Relaxed structures: Cu2ZnSnSe2Te2

In Cu2ZnSnSe2Te2, a fraction x of the Se atoms was replaced by S. Every composition used one cell of 16 atoms with 4 of these sites, and the atoms and the lattice relaxed.

Cu4Zn2Sn2Se3STe4 (Cm), relaxed in PBEsol (VASP):
{"group": "Cm", "cell": {"a": 11.645, "b": 8.312, "c": 8.215, "beta": 90.06}, "sites": [["Cu", "4b", 0.0078, 0.236, 0.2494], ["Cu", "4b", 0.4983, 0.2503, 0.7506], ["S", "2a", 0.1055, 0, 0.244], ["Se", "2a", 0.1, 0.5, 0.2557], ["Se", "2a", 0.101, 0.5, 0.7401], ["Se", "2a", 0.1017, 0, 0.7587], ["Sn", "2a", 0.2318, 0, 0.4949], ["Sn", "2a", 0.2332, 0.5, 0.9987], ["Te", "4b", 0.3757, 0.2349, 0.0036], ["Te", "4b", 0.3762, 0.2651, 0.4969], ["Zn", "2a", 0.2242, 0, 0.0096], ["Zn", "2a", 0.2266, 0.5, 0.4976]]}

Cu2ZnSnSeSTe2 (Cm), relaxed in PBEsol (VASP):
{"group": "Cm", "cell": {"a": 8.152, "b": 8.266, "c": 7.074, "beta": 125.07}, "sites": [["Cu", "4b", 0.2443, 0.2364, 0.989], ["S", "2a", 0.1384, 0, 0.7915], ["Se", "2a", 0.1566, 0.5, 0.801], ["Sn", "2a", 0.2623, 0, 0.5371], ["Te", "4b", 0.1249, 0.2657, 0.2491], ["Zn", "2a", 0.2845, 0.5, 0.5543]]}

Cu4Zn2Sn2SeS3Te4 (Cm), relaxed in PBEsol (VASP):
{"group": "Cm", "cell": {"a": 11.53, "b": 8.21, "c": 8.091, "beta": 90.04}, "sites": [["Cu", "4b", 0.0031, 0.2362, 0.2493], ["Cu", "4b", 0.013, 0.2497, 0.7505], ["S", "2a", 0.1025, 0.5, 0.7453], ["S", "2a", 0.103, 0, 0.7538], ["S", "2a", 0.1034, 0, 0.2418], ["Se", "2a", 0.0984, 0.5, 0.2579], ["Sn", "2a", 0.2294, 0, 0.4983], ["Sn", "2a", 0.2312, 0.5, 0.9953], ["Te", "4b", 0.3747, 0.2332, 0.9968], ["Te", "4b", 0.3751, 0.2662, 0.5035], ["Zn", "2a", 0.2186, 0, 0.9981], ["Zn", "2a", 0.2216, 0.5, 0.5095]]}

Cu2ZnSnS2Te2 (Fmm2), relaxed in PBEsol (VASP):
{"group": "Fmm2", "cell": {"a": 8.025, "b": 8.16, "c": 11.479}, "sites": [["Cu", "8b", 0.25, 0.25, 0.4892], ["S", "8d", 0.2447, 0, 0.8983], ["Sn", "4a", 0, 0, 0.2707], ["Te", "8c", 0, 0.2327, 0.6258], ["Zn", "4a", 0, 0, 0.7827]]}
